Relaxed structures: Zn3InScO6

A uniaxial stress strained Zn3InScO6 along [11-20]. Positive strain is tensile. The atoms and the rest of the lattice relaxed, so that the only stress is the imposed one.

Zn3InScO6 (R3m), +1% uniaxial strain along [11-20], relaxed in r2SCAN (VASP):
{"group": "Cm", "cell": {"a": 5.837, "b": 3.424, "c": 13.99, "beta": 97.88}, "sites": [["In", "2a", 0.1373, 0, 0.4094], ["O", "2a", 0.0875, 0, 0.252], ["O", "2a", 0.1895, 0.5, 0.0697], ["O", "2a", 0.1909, 0, 0.5692], ["O", "2a", 0.3023, 0.5, 0.4137], ["O", "2a", 0.3102, 0, 0.9302], ["O", "2a", 0.4144, 0.5, 0.7508], ["Sc", "2a", 0.4991, 0.5, 0.9986], ["Zn", "2a", 0.2383, 0.5, 0.2095], ["Zn", "2a", 0.2625, 0, 0.7885], ["Zn", "2a", 0.368, 0.5, 0.6082]]}

Zn3InScO6 (R3m), +1% uniaxial strain along [11-20], relaxed in PBEsol (VASP):
{"group": "Cm", "cell": {"a": 5.828, "b": 3.418, "c": 13.947, "beta": 97.9}, "sites": [["In", "2a", 0.1373, 0, 0.4092], ["O", "2a", 0.0868, 0, 0.2516], ["O", "2a", 0.1895, 0.5, 0.0689], ["O", "2a", 0.1912, 0, 0.5696], ["O", "2a", 0.3029, 0.5, 0.4152], ["O", "2a", 0.3108, 0, 0.9308], ["O", "2a", 0.4145, 0.5, 0.7512], ["Sc", "2a", 0.4993, 0.5, 0.9982], ["Zn", "2a", 0.2372, 0.5, 0.2089], ["Zn", "2a", 0.2624, 0, 0.7885], ["Zn", "2a", 0.368, 0.5, 0.6079]]}

Zn3InScO6 (R3m), +2% uniaxial strain along [11-20], relaxed in r2SCAN (VASP):
{"group": "Cm", "cell": {"a": 5.804, "b": 3.458, "c": 13.959, "beta": 97.75}, "sites": [["In", "2a", 0.1384, 0, 0.4095], ["O", "2a", 0.0906, 0, 0.2519], ["O", "2a", 0.1895, 0.5, 0.0696], ["O", "2a", 0.1923, 0, 0.5694], ["O", "2a", 0.3004, 0.5, 0.4138], ["O", "2a", 0.311, 0, 0.9303], ["O", "2a", 0.4111, 0.5, 0.7509], ["Sc", "2a", 0.4994, 0.5, 0.9985], ["Zn", "2a", 0.2395, 0.5, 0.2096], ["Zn", "2a", 0.2611, 0, 0.7883], ["Zn", "2a", 0.3666, 0.5, 0.6081]]}

Zn3InScO6 (R3m), +2% uniaxial strain along [11-20], relaxed in PBEsol (VASP):
{"group": "Cm", "cell": {"a": 5.795, "b": 3.452, "c": 13.915, "beta": 97.77}, "sites": [["In", "2a", 0.1383, 0, 0.4093], ["O", "2a", 0.0898, 0, 0.2515], ["O", "2a", 0.1892, 0.5, 0.0689], ["O", "2a", 0.1928, 0, 0.5698], ["O", "2a", 0.3008, 0.5, 0.415], ["O", "2a", 0.3112, 0, 0.9308], ["O", "2a", 0.4117, 0.5, 0.7513], ["Sc", "2a", 0.4991, 0.5, 0.9982], ["Zn", "2a", 0.2384, 0.5, 0.209], ["Zn", "2a", 0.2616, 0, 0.7883], ["Zn", "2a", 0.367, 0.5, 0.6078]]}

Zn3InScO6 (R3m), +3% uniaxial strain along [11-20], relaxed in r2SCAN (VASP):
{"group": "Cm", "cell": {"a": 5.77, "b": 3.492, "c": 13.928, "beta": 97.64}, "sites": [["In", "2a", 0.1394, 0, 0.4096], ["O", "2a", 0.0929, 0, 0.2519], ["O", "2a", 0.1892, 0.5, 0.0696], ["O", "2a", 0.1945, 0, 0.5697], ["O", "2a", 0.2982, 0.5, 0.4139], ["O", "2a", 0.3114, 0, 0.9302], ["O", "2a", 0.4086, 0.5, 0.751], ["Sc", "2a", 0.4992, 0.5, 0.9984], ["Zn", "2a", 0.2396, 0.5, 0.2097], ["Zn", "2a", 0.2605, 0, 0.788], ["Zn", "2a", 0.3664, 0.5, 0.6079]]}

Zn3InScO6 (R3m), +3% uniaxial strain along [11-20], relaxed in PBEsol (VASP):
{"group": "Cm", "cell": {"a": 5.761, "b": 3.486, "c": 13.882, "beta": 97.64}, "sites": [["In", "2a", 0.1393, 0, 0.4094], ["O", "2a", 0.0928, 0, 0.2514], ["O", "2a", 0.1889, 0.5, 0.0688], ["O", "2a", 0.1945, 0, 0.57], ["O", "2a", 0.2986, 0.5, 0.415], ["O", "2a", 0.3117, 0, 0.9309], ["O", "2a", 0.4089, 0.5, 0.7514], ["Sc", "2a", 0.4989, 0.5, 0.9981], ["Zn", "2a", 0.2395, 0.5, 0.2092], ["Zn", "2a", 0.2607, 0, 0.7881], ["Zn", "2a", 0.3661, 0.5, 0.6076]]}

Zn3InScO6 (R3m), +3% uniaxial strain along [11-20], other dimensions held, relaxed in r2SCAN (VASP):
{"group": "Cm", "cell": {"a": 5.872, "b": 3.492, "c": 14.021, "beta": 98.03}, "sites": [["In", "2a", 0.1381, 0, 0.4095], ["O", "2a", 0.0898, 0, 0.2518], ["O", "2a", 0.1907, 0.5, 0.0694], ["O", "2a", 0.1918, 0, 0.5693], ["O", "2a", 0.3004, 0.5, 0.4129], ["O", "2a", 0.3106, 0, 0.9308], ["O", "2a", 0.4116, 0.5, 0.751], ["Sc", "2a", 0.4999, 0.5, 0.9988], ["Zn", "2a", 0.2391, 0.5, 0.2097], ["Zn", "2a", 0.2611, 0, 0.7887], ["Zn", "2a", 0.367, 0.5, 0.608]]}

Zn3InScO6 (R3m), +3% uniaxial strain along [11-20], other dimensions held, relaxed in PBEsol (VASP):
{"group": "Cm", "cell": {"a": 5.862, "b": 3.486, "c": 13.979, "beta": 98.03}, "sites": [["In", "2a", 0.138, 0, 0.4094], ["O", "2a", 0.089, 0, 0.2514], ["O", "2a", 0.1902, 0.5, 0.0688], ["O", "2a", 0.1926, 0, 0.5695], ["O", "2a", 0.3005, 0.5, 0.4136], ["O", "2a", 0.3105, 0, 0.9314], ["O", "2a", 0.4121, 0.5, 0.7512], ["Sc", "2a", 0.4994, 0.5, 0.9987], ["Zn", "2a", 0.238, 0.5, 0.2094], ["Zn", "2a", 0.2618, 0, 0.7888], ["Zn", "2a", 0.3678, 0.5, 0.6077]]}
